Relaxed structures: Sc2S3

Biaxial strain was applied to Sc2S3 in the (001) plane. Positive strain is tensile. The atoms and the rest of the lattice relaxed, so that the only stress is the imposed one.

Sc2S3 (Fddd), relaxed in HSE06:
{"group": "Fddd", "origin": 2, "cell": {"a": 7.417, "b": 10.414, "c": 22.089}, "sites": [["S", "16e", 0.1146, 0.375, 0.875], ["S", "32h", 0.1158, 0.3698, 0.7054], ["Sc", "16g", 0.125, 0.125, 0.3725], ["Sc", "16g", 0.125, 0.125, 0.5416]]}

Sc2S3 (Fddd), relaxed in r2SCAN+D3(BJ):
{"group": "Fddd", "origin": 2, "cell": {"a": 7.357, "b": 10.346, "c": 21.981}, "sites": [["S", "16e", 0.1174, 0.375, 0.875], ["S", "32h", 0.118, 0.3714, 0.7061], ["Sc", "16g", 0.125, 0.125, 0.3727], ["Sc", "16g", 0.125, 0.125, 0.5414]]}

Sc2S3 (Fddd), -1.2% biaxial strain in the (001) plane, relaxed in HSE06:
{"group": "Fddd", "origin": 2, "cell": {"a": 7.328, "b": 10.289, "c": 22.226}, "sites": [["S", "16e", 0.116, 0.375, 0.875], ["S", "32h", 0.1171, 0.3716, 0.7056], ["Sc", "16g", 0.125, 0.125, 0.3729], ["Sc", "16g", 0.125, 0.125, 0.5414]]}

Sc2S3 (Fddd), -1.2% biaxial strain in the (001) plane, relaxed in PBEsol:
{"group": "Fddd", "origin": 2, "cell": {"a": 7.232, "b": 10.154, "c": 21.968}, "sites": [["S", "16e", 0.1196, 0.375, 0.875], ["S", "32h", 0.1196, 0.3738, 0.7065], ["Sc", "16g", 0.125, 0.125, 0.3733], ["Sc", "16g", 0.125, 0.125, 0.5413]]}

Sc2S3 (Fddd), -1.2% biaxial strain in the (001) plane, relaxed in r2SCAN:
{"group": "Fddd", "origin": 2, "cell": {"a": 7.326, "b": 10.293, "c": 22.25}, "sites": [["S", "16e", 0.1167, 0.375, 0.875], ["S", "32h", 0.1178, 0.372, 0.7058], ["Sc", "16g", 0.125, 0.125, 0.373], ["Sc", "16g", 0.125, 0.125, 0.5413]]}

Sc2S3 (Fddd), -1.2% biaxial strain in the (001) plane, relaxed in r2SCAN+D3(BJ):
{"group": "Fddd", "origin": 2, "cell": {"a": 7.269, "b": 10.222, "c": 22.12}, "sites": [["S", "16e", 0.1187, 0.375, 0.875], ["S", "32h", 0.1192, 0.3732, 0.7063], ["Sc", "16g", 0.125, 0.125, 0.3732], ["Sc", "16g", 0.125, 0.125, 0.5412]]}

Sc2S3 (Fddd), +1.2% biaxial strain in the (001) plane, relaxed in HSE06:
{"group": "Fddd", "origin": 2, "cell": {"a": 7.506, "b": 10.539, "c": 21.961}, "sites": [["S", "16e", 0.1131, 0.375, 0.375], ["S", "32h", 0.1144, 0.3681, 0.2051], ["Sc", "16g", 0.125, 0.125, 0.0417], ["Sc", "16g", 0.125, 0.125, 0.3779]]}

Sc2S3 (Fddd), +1.2% biaxial strain in the (001) plane, relaxed in PBEsol:
{"group": "Fddd", "origin": 2, "cell": {"a": 7.408, "b": 10.401, "c": 21.699}, "sites": [["S", "16e", 0.1167, 0.375, 0.875], ["S", "32h", 0.1169, 0.3701, 0.706], ["Sc", "16g", 0.125, 0.125, 0.3724], ["Sc", "16g", 0.125, 0.125, 0.5415]]}

Sc2S3 (Fddd), +1.2% biaxial strain in the (001) plane, relaxed in r2SCAN:
{"group": "Fddd", "origin": 2, "cell": {"a": 7.504, "b": 10.543, "c": 21.984}, "sites": [["S", "16e", 0.1138, 0.375, 0.875], ["S", "32h", 0.1152, 0.3685, 0.7054], ["Sc", "16g", 0.125, 0.125, 0.3721], ["Sc", "16g", 0.125, 0.125, 0.5415]]}

Sc2S3 (Fddd), +1.2% biaxial strain in the (001) plane, relaxed in r2SCAN+D3(BJ):
{"group": "Fddd", "origin": 2, "cell": {"a": 7.445, "b": 10.47, "c": 21.853}, "sites": [["S", "16e", 0.116, 0.375, 0.875], ["S", "32h", 0.1166, 0.3697, 0.7059], ["Sc", "16g", 0.125, 0.125, 0.3723], ["Sc", "16g", 0.125, 0.125, 0.5415]]}

Sc2S3 (Fddd), +2.4% biaxial strain in the (001) plane, relaxed in HSE06:
{"group": "Fddd", "origin": 2, "cell": {"a": 7.595, "b": 10.663, "c": 21.842}, "sites": [["S", "16e", 0.1114, 0.375, 0.875], ["S", "32h", 0.113, 0.3664, 0.7049], ["Sc", "16g", 0.125, 0.125, 0.3716], ["Sc", "16g", 0.125, 0.125, 0.5417]]}

Sc2S3 (Fddd), +2.4% biaxial strain in the (001) plane, relaxed in PBEsol:
{"group": "Fddd", "origin": 2, "cell": {"a": 7.496, "b": 10.524, "c": 21.576}, "sites": [["S", "16e", 0.115, 0.375, 0.875], ["S", "32h", 0.1155, 0.3684, 0.7058], ["Sc", "16g", 0.125, 0.125, 0.3719], ["Sc", "16g", 0.125, 0.125, 0.5415]]}

Sc2S3 (Fddd), +2.4% biaxial strain in the (001) plane, relaxed in r2SCAN:
{"group": "Fddd", "origin": 2, "cell": {"a": 7.593, "b": 10.668, "c": 21.864}, "sites": [["S", "16e", 0.1122, 0.375, 0.875], ["S", "32h", 0.1139, 0.3669, 0.7051], ["Sc", "16g", 0.125, 0.125, 0.3717], ["Sc", "16g", 0.125, 0.125, 0.5416]]}

Sc2S3 (Fddd), +2.4% biaxial strain in the (001) plane, relaxed in r2SCAN+D3(BJ):
{"group": "Fddd", "origin": 2, "cell": {"a": 7.534, "b": 10.594, "c": 21.733}, "sites": [["S", "16e", 0.1144, 0.375, 0.375], ["S", "32h", 0.1153, 0.368, 0.2056], ["Sc", "16g", 0.125, 0.125, 0.0415], ["Sc", "16g", 0.125, 0.125, 0.3782]]}

Sc2S3 (Fddd), +2.4% biaxial strain in the (001) plane, other dimensions held, relaxed in HSE06:
{"group": "Fddd", "origin": 2, "cell": {"a": 7.595, "b": 10.663, "c": 22.089}, "sites": [["S", "16e", 0.1103, 0.375, 0.875], ["S", "32h", 0.1125, 0.3662, 0.7045], ["Sc", "16g", 0.125, 0.125, 0.3719], ["Sc", "16g", 0.125, 0.125, 0.5418]]}

Sc2S3 (Fddd), +2.4% biaxial strain in the (001) plane, other dimensions held, relaxed in PBEsol:
{"group": "Fddd", "origin": 2, "cell": {"a": 7.496, "b": 10.524, "c": 21.828}, "sites": [["S", "16e", 0.1136, 0.375, 0.375], ["S", "32h", 0.1148, 0.3682, 0.2054], ["Sc", "16g", 0.125, 0.125, 0.0415], ["Sc", "16g", 0.125, 0.125, 0.378]]}

Sc2S3 (Fddd), +2.4% biaxial strain in the (001) plane, other dimensions held, relaxed in r2SCAN:
{"group": "Fddd", "origin": 2, "cell": {"a": 7.593, "b": 10.668, "c": 22.113}, "sites": [["S", "16e", 0.1111, 0.375, 0.875], ["S", "32h", 0.1133, 0.3667, 0.7048], ["Sc", "16g", 0.125, 0.125, 0.3719], ["Sc", "16g", 0.125, 0.125, 0.5416]]}

Sc2S3 (Fddd), +2.4% biaxial strain in the (001) plane, other dimensions held, relaxed in r2SCAN+D3(BJ):
{"group": "Fddd", "origin": 2, "cell": {"a": 7.534, "b": 10.594, "c": 21.982}, "sites": [["S", "16e", 0.1132, 0.375, 0.875], ["S", "32h", 0.1147, 0.3679, 0.7053], ["Sc", "16g", 0.125, 0.125, 0.372], ["Sc", "16g", 0.125, 0.125, 0.5416]]}
